Relaxed structures: Hf2TiS5Se

In Hf2TiS5Se, every Hf atom was replaced by Zr, Mo or Sn. Each began in the structure of Hf2TiS5Se, and the atoms and the lattice relaxed within its symmetry.

Hf2TiS5Se (Cm), relaxed in r2SCAN+rVV10:
{"group": "Cm", "cell": {"a": 13.275, "b": 3.585, "c": 8.615, "beta": 106.07}, "sites": [["Hf", "2a", 0.0019, 0, 0.9997], ["Hf", "2a", 0.3331, 0, 0.6616], ["S", "2a", 0.1413, 0.5, 0.042], ["S", "2a", 0.1953, 0.5, 0.6271], ["S", "2a", 0.2971, 0, 0.358], ["S", "2a", 0.3623, 0, 0.9664], ["S", "2a", 0.4734, 0.5, 0.6963], ["Se", "2a", 0.0264, 0, 0.3154], ["Ti", "2a", 0.1692, 0.5, 0.3336]]}

Zr2TiS5Se (Cm), relaxed in rVV10:
{"group": "Cm", "cell": {"a": 13.245, "b": 3.646, "c": 8.671, "beta": 104.9}, "sites": [["S", "2a", 0.1445, 0.5, 0.0425], ["S", "2a", 0.1923, 0.5, 0.6262], ["S", "2a", 0.2975, 0, 0.3551], ["S", "2a", 0.3605, 0, 0.9685], ["S", "2a", 0.4751, 0.5, 0.6944], ["Se", "2a", 0.0247, 0, 0.3183], ["Ti", "2a", 0.1701, 0.5, 0.3329], ["Zr", "2a", 0.0027, 0, 0.0002], ["Zr", "2a", 0.3326, 0, 0.6619]]}

Mo2TiS5Se (Cm), relaxed in rVV10:
{"group": "Cm", "cell": {"a": 13.223, "b": 3.306, "c": 8.478, "beta": 109.49}, "sites": [["Mo", "2a", 0.024, 0, 0.0395], ["Mo", "2a", 0.1478, 0.5, 0.3079], ["S", "2a", 0.0153, 0, 0.3185], ["S", "2a", 0.1545, 0.5, 0.0257], ["S", "2a", 0.1884, 0.5, 0.6335], ["S", "2a", 0.2975, 0, 0.3585], ["S", "2a", 0.3755, 0, 0.9668], ["Se", "2a", 0.479, 0.5, 0.701], ["Ti", "2a", 0.318, 0, 0.6486]]}

Sn2TiS5Se (Cm), relaxed in r2SCAN+rVV10:
{"group": "Cm", "cell": {"a": 13.396, "b": 3.606, "c": 8.749, "beta": 105.81}, "sites": [["S", "2a", 0.1388, 0.5, 0.0375], ["S", "2a", 0.1946, 0.5, 0.6206], ["S", "2a", 0.299, 0, 0.3562], ["S", "2a", 0.3588, 0, 0.9689], ["S", "2a", 0.4717, 0.5, 0.6996], ["Se", "2a", 0.0318, 0, 0.3186], ["Sn", "2a", 0.3322, 0, 0.6661], ["Sn", "2a", 0.4985, 0.5, 0.0064], ["Ti", "2a", 0.1746, 0.5, 0.3261]]}

Sn2TiS5Se (Cm), relaxed in rVV10:
{"group": "Cm", "cell": {"a": 13.315, "b": 3.672, "c": 8.789, "beta": 104.06}, "sites": [["S", "2a", 0.1401, 0.5, 0.0355], ["S", "2a", 0.1909, 0.5, 0.6149], ["S", "2a", 0.3032, 0, 0.3512], ["S", "2a", 0.3522, 0, 0.9728], ["S", "2a", 0.4736, 0.5, 0.7014], ["Se", "2a", 0.0335, 0, 0.3244], ["Sn", "2a", 0.3308, 0, 0.6693], ["Sn", "2a", 0.4949, 0.5, 0.0117], ["Ti", "2a", 0.1809, 0.5, 0.3186]]}

Mo2TiS5Se (Cm), held on the lattice of Hf2TiS5Se, relaxed in r2SCAN+rVV10:
{"group": "Cm", "cell": {"a": 13.268, "b": 3.587, "c": 8.616, "beta": 106.08}, "sites": [["Mo", "2a", 0.3567, 0, 0.6977], ["Mo", "2a", 0.473, 0.5, 0.9523], ["S", "2a", 0.1108, 0.5, 0.0281], ["S", "2a", 0.2126, 0.5, 0.6462], ["S", "2a", 0.3047, 0, 0.3768], ["S", "2a", 0.3506, 0, 0.9701], ["S", "2a", 0.4778, 0.5, 0.6789], ["Se", "2a", 0.0328, 0, 0.2888], ["Ti", "2a", 0.181, 0.5, 0.3611]]}

Mo2TiS5Se (Cm), held on the lattice of Hf2TiS5Se, relaxed in rVV10:
{"group": "Cm", "cell": {"a": 13.246, "b": 3.625, "c": 8.651, "beta": 105.35}, "sites": [["Mo", "2a", 0.3559, 0, 0.6959], ["Mo", "2a", 0.4726, 0.5, 0.9514], ["S", "2a", 0.1121, 0.5, 0.0279], ["S", "2a", 0.2094, 0.5, 0.6475], ["S", "2a", 0.3066, 0, 0.3741], ["S", "2a", 0.3484, 0, 0.9708], ["S", "2a", 0.479, 0.5, 0.6762], ["Se", "2a", 0.0322, 0, 0.2907], ["Ti", "2a", 0.1836, 0.5, 0.3655]]}
